Relaxed structures: In4Al2PAs5

One point defect at a time was put into In4Al2PAs5: As vacancy (site 2 of 5); Al-on-As antisite (site 5 of 5). The perfect cell has 36 atoms. Its lattice was held, and the atoms relaxed.

A neutral As vacancy (site 2 of 5) in In4Al2PAs5 (P3m1), 36-atom cell, spin-polarized, relaxed in r2SCAN (VASP):
{"group": "P31m", "cell": {"a": 7.241, "c": 20.672}, "sites": [["Al", "1a", 0, 0, 0.1699], ["Al", "2b", "1/3", "2/3", 0.1744], ["Al", "3c", 0, 0.3456, 0.6586], ["As", "1a", 0, 0, 0.959], ["As", "2b", "1/3", "2/3", 0.6231], ["As", "2b", "1/3", "2/3", 0.9546], ["As", "3c", 0, 0.3041, 0.4618], ["As", "3c", 0, 0.3273, 0.7778], ["As", "3c", 0, 0.3358, 0.1346], ["In", "1a", 0, 0, 0.5441], ["In", "1a", 0, 0, 0.8314], ["In", "2b", "1/3", "2/3", 0.4936], ["In", "2b", "1/3", "2/3", 0.8254], ["In", "3c", 0, 0.3254, 0.3326], ["In", "3c", 0, 0.3371, 0.0051], ["P", "1a", 0, 0, 0.2844], ["P", "2b", "1/3", "2/3", 0.2905]]}

A neutral As vacancy (site 2 of 5) in In4Al2PAs5 (P3m1), 36-atom cell, spin-polarized, relaxed in PBEsol (VASP) (doubtful):
{"group": "P31m", "cell": {"a": 7.227, "c": 20.616}, "sites": [["Al", "1a", 0, 0, 0.1693], ["Al", "2b", "1/3", "2/3", 0.1752], ["Al", "3c", 0, 0.6639, 0.6563], ["As", "1a", 0, 0, 0.9604], ["As", "2b", "1/3", "2/3", 0.6228], ["As", "2b", "1/3", "2/3", 0.9533], ["As", "3c", 0, 0.6633, 0.1346], ["As", "3c", 0, 0.6754, 0.7767], ["As", "3c", 0, 0.6995, 0.463], ["In", "1a", 0, 0, 0.548], ["In", "1a", 0, 0, 0.8328], ["In", "2b", "1/3", "2/3", 0.494], ["In", "2b", "1/3", "2/3", 0.8235], ["In", "3c", 0, 0.6609, 0.0048], ["In", "3c", 0, 0.676, 0.3334], ["P", "1a", 0, 0, 0.2845], ["P", "2b", "1/3", "2/3", 0.2922]]}

A neutral Al-on-As antisite (site 5 of 5) in In4Al2PAs5 (P3m1), 36-atom cell, spin-polarized, relaxed in r2SCAN (VASP):
{"group": "P31m", "cell": {"a": 7.241, "c": 20.672}, "sites": [["Al", "1a", 0, 0, 0.6567], ["Al", "1a", 0, 0, 0.7772], ["Al", "2b", "1/3", "2/3", 0.6649], ["Al", "3c", 0, 0.668, 0.1716], ["As", "1a", 0, 0, 0.1349], ["As", "1a", 0, 0, 0.4558], ["As", "2b", "1/3", "2/3", 0.1367], ["As", "2b", "1/3", "2/3", 0.4522], ["As", "2b", "1/3", "2/3", 0.7855], ["As", "3c", 0, 0.6619, 0.627], ["As", "3c", 0, 0.6638, 0.9619], ["In", "1a", 0, 0, 0.0071], ["In", "1a", 0, 0, 0.3287], ["In", "2b", "1/3", "2/3", 0.0094], ["In", "2b", "1/3", "2/3", 0.3256], ["In", "3c", 0, 0.6625, 0.4995], ["In", "3c", 0, 0.6734, 0.8355], ["P", "3c", 0, 0.6683, 0.2858]]}

A neutral Al-on-As antisite (site 5 of 5) in In4Al2PAs5 (P3m1), 36-atom cell, spin-polarized, relaxed in PBEsol (VASP):
{"group": "P31m", "cell": {"a": 7.227, "c": 20.616}, "sites": [["Al", "1a", 0, 0, 0.6555], ["Al", "1a", 0, 0, 0.7764], ["Al", "2b", "1/3", "2/3", 0.6651], ["Al", "3c", 0, 0.3318, 0.1715], ["As", "1a", 0, 0, 0.1348], ["As", "1a", 0, 0, 0.4562], ["As", "2b", "1/3", "2/3", 0.1369], ["As", "2b", "1/3", "2/3", 0.452], ["As", "2b", "1/3", "2/3", 0.7861], ["As", "3c", 0, 0.3362, 0.962], ["As", "3c", 0, 0.3385, 0.6269], ["In", "1a", 0, 0, 0.0071], ["In", "1a", 0, 0, 0.3289], ["In", "2b", "1/3", "2/3", 0.0096], ["In", "2b", "1/3", "2/3", 0.3253], ["In", "3c", 0, 0.3256, 0.8355], ["In", "3c", 0, 0.338, 0.4994], ["P", "3c", 0, 0.3314, 0.2862]]}
